Computed properties of Sr2NiF6 (P-3m1)

This crystal was built from Ba2NiF6 (P-3m1) by replacing Ba by Sr.

How was it computed?
Structure relaxed by HSE06 in our DFT code. Also run on that structure: rev-vdW-DF2+SOC (VASP). Relaxed separately: r2SCAN (our DFT code).

Computing times, on virtual CPUs of a shared AMD EPYC server
Method | k-points | One run
HSE06 (our DFT code) | 5×5×6 | 51 s on 4 CPUs
r2SCAN (our DFT code) | 5×5×6 | 42 s on 1 CPU
rev-vdW-DF2+SOC (VASP) | 5×5×6 | not given
mBJ (VASP) | 5×5×6 | not given
SCAN+rVV10 (VASP) | 5×5×6 | not given
DD-PBE0 (our DFT code) | 3×3×3 | 62 s on 1 CPU
PBEsol+DMFT (w2dynamics) | 10×8×8 | not given
One run is the wall time to compute the 9-atom cell from scratch, at fixed geometry with those k-points, plus any analysis of its bands, orbitals and charges, which differs between methods. One run of DD-PBE0 (our DFT code) leaves out the run for its permittivity. DMFT's k-points and times are for primitive cells, which can have fewer atoms, and one run covers its bands and all the iterations of its loop.

A machine-learned potential finds that this structure, once disturbed, distorts and gains at least 40 meV per atom. Bulk Sr2NiF6 was computed with parallel spins. At its relaxed geometry under PBEsol, the lower of two antiparallel starts ends within 15 meV per magnetic atom, so the true order is left open.

Where are the atoms?
The crystal is trigonal, P-3m1 (No. 164), with a = 5.650 Å, c = 4.175 Å. Its sites are F 6i (0.3535, 0.1768, 0.238); Ni 1a (0, 0, 0); Sr 2d (1/3, 2/3, 0.265).

What does the calculation predict?
Band gap (eV): HSE06 gives 6.48, r2SCAN gives 3.54, rev-vdW-DF2+SOC gives 1.69
Formation energy (eV/atom): HSE06 gives −3.468, r2SCAN gives −3.534
Spin moment per atom (μB): HSE06 gives 0.22, r2SCAN gives 0.22, rev-vdW-DF2+SOC gives 0.22
Volume per atom (Å³): HSE06 gives 12.83, r2SCAN gives 12.59
Bulk modulus (GPa): HSE06 gives 84, r2SCAN gives 92

The hybrid DD-PBE0 in our DFT code disagrees on the band gap, giving 9.76 eV. The Bethe-Salpeter method HSE06+BSE in the program VASP has no result, as its attraction between an electron and a hole came out nearly as large as the gap, or larger. Dynamical mean-field theory (PBEsol+DMFT in w2dynamics; U = 8.9 eV and J = 0.93 eV on Ni d; a static U of 12 eV on F p) describes the paramagnet at 600 K. Such results depend on U and J, and a gap is typically 0.6 eV off. The paramagnet is an insulator, whose states are 86% Ni d just below the gap and 96% just above. It has a gap of about 8.0 eV and unscreened d moments of up to 1.9 μB.

What is known of its stability?
At 0 K, PBEsol in our DFT code finds it unstable, with imaginary vibration at the zone centre (down to 136i cm⁻¹).